Crystal record: PbGe2TiO5 (P3m1)

PbGe2TiO5 was built from PbGe2SnO5 (P3m1; itself made from Ge2Sb2Te5 by substitution) by replacing Sn by Ti.

VASP relaxed the cell in rev-vdW-DF2, with PBE PAW potentials (O, Ti_sv, Ge_d, Pb_d), a 520 eV cutoff, Gaussian smearing of 0.02 eV. That geometry also served for G0W0@PBE (VASP) and LDA+U (Quantum ESPRESSO; U = 2 eV on Ti 3d with atomic projectors).

Computing times, on virtual CPUs of a shared server
Method | k-points | One run
rev-vdW-DF2 (VASP) | 9×9×2 | not given
LDA+U (Quantum ESPRESSO) | 9×9×2 | 11 min on 2 CPUs
LAK (VASP) | 9×9×2 | not given
r2SCAN0 (VASP) | 5×5×1 | not given
G0W0@PBE (VASP) | 4×4×1 | not given
One run is the wall time to compute the 9-atom cell from scratch, at fixed geometry with those k-points, plus any analysis of its bands, orbitals and charges, which differs between methods.

A machine-learned potential finds that this structure, once disturbed, distorts and gains at least 8 meV per atom. The G0W0@PBE gap is rough, as its k-mesh is coarse. Spin-orbit coupling is left out of the properties listed below, though the crystal holds Pb.

Property | Method and value
Band gap (eV) | rev-vdW-DF2 gives 0.93, G0W0@PBE gives 2.35, LDA+U gives 1.13
Formation energy (eV/atom) | rev-vdW-DF2 gives −1.600
Volume per atom (Å³) | rev-vdW-DF2 gives 15.27
Harmonic-mean electron mass (m_e) | LDA+U gives 1.658

In rev-vdW-DF2 the gap is nearly direct; the valence edge is mainly O p, Pb s and Pb p; the conduction edge is mainly Ti d. The hybrid r2SCAN0 in the program VASP disagrees on the band gap, giving 3.04 eV.

data_PbGe2TiO5
_symmetry_space_group_name_H-M 'P3m1'
_symmetry_Int_Tables_number 156
_cell_length_a 3.123
_cell_length_b 3.123
_cell_length_c 16.271
_cell_angle_alpha 90
_cell_angle_beta 90
_cell_angle_gamma 120
loop_
_atom_site_label
_atom_site_fract_x
_atom_site_fract_y
_atom_site_fract_z
O1 0 0 0.0461
O2 0.6667 0.3333 0.8091
O3 0.3333 0.6667 0.2797
O4 0.3333 0.6667 0.5412
O5 0.6667 0.3333 0.3911
Ge1 0.3333 0.6667 0.8687
Ge2 0.6667 0.3333 0.1056
Ti1 0 0 0.3392
Pb1 0 0 0.6193